Relaxed structures: InGaO3

A uniaxial stress strained InGaO3 along [0001]. Positive strain is tensile. The atoms and the rest of the lattice relaxed, so that the only stress is the imposed one.

InGaO3 (P63/mmc), relaxed in PBE+D3(BJ) (CP2K):
{"group": "P6_3/mmc", "cell": {"a": 3.368, "c": 12.17}, "sites": [["Ga", "2c", "1/3", "2/3", 0.25], ["In", "2a", 0, 0, 0], ["O", "2b", 0, 0, 0.25], ["O", "4f", "1/3", "2/3", 0.0873]]}

InGaO3 (P63/mmc), -1.6% uniaxial strain along [0001], relaxed in PBEsol (VASP):
{"group": "P6_3/mmc", "cell": {"a": 3.346, "c": 11.87}, "sites": [["Ga", "2c", "1/3", "2/3", 0.25], ["In", "2a", 0, 0, 0], ["O", "2b", 0, 0, 0.25], ["O", "4f", "1/3", "2/3", 0.0866]]}

InGaO3 (P63/mmc), -0.8% uniaxial strain along [0001], relaxed in PBEsol (VASP):
{"group": "P6_3/mmc", "cell": {"a": 3.337, "c": 11.967}, "sites": [["Ga", "2c", "1/3", "2/3", 0.25], ["In", "2a", 0, 0, 0], ["O", "2b", 0, 0, 0.25], ["O", "4f", "1/3", "2/3", 0.0869]]}

InGaO3 (P63/mmc), +0.8% uniaxial strain along [0001], relaxed in PBEsol (VASP):
{"group": "P6_3/mmc", "cell": {"a": 3.321, "c": 12.16}, "sites": [["Ga", "2c", "1/3", "2/3", 0.25], ["In", "2a", 0, 0, 0], ["O", "2b", 0, 0, 0.25], ["O", "4f", "1/3", "2/3", 0.0876]]}

InGaO3 (P63/mmc), +1.6% uniaxial strain along [0001], relaxed in PBEsol (VASP):
{"group": "P6_3/mmc", "cell": {"a": 3.313, "c": 12.256}, "sites": [["Ga", "2c", "1/3", "2/3", 0.25], ["In", "2a", 0, 0, 0], ["O", "2b", 0, 0, 0.25], ["O", "4f", "1/3", "2/3", 0.0879]]}

InGaO3 (P63/mmc), +1.6% uniaxial strain along [0001], relaxed in PBE+D3(BJ) (CP2K):
{"group": "P6_3/mmc", "cell": {"a": 3.352, "c": 12.365}, "sites": [["Ga", "2c", "1/3", "2/3", 0.25], ["In", "2a", 0, 0, 0], ["O", "2b", 0, 0, 0.25], ["O", "4f", "1/3", "2/3", 0.0879]]}

InGaO3 (P63/mmc), +1.6% uniaxial strain along [0001], other dimensions held, relaxed in PBEsol (VASP):
{"group": "P6_3/mmc", "cell": {"a": 3.329, "c": 12.256}, "sites": [["Ga", "2c", "1/3", "2/3", 0.25], ["In", "2a", 0, 0, 0], ["O", "2b", 0, 0, 0.25], ["O", "4f", "1/3", "2/3", 0.0877]]}
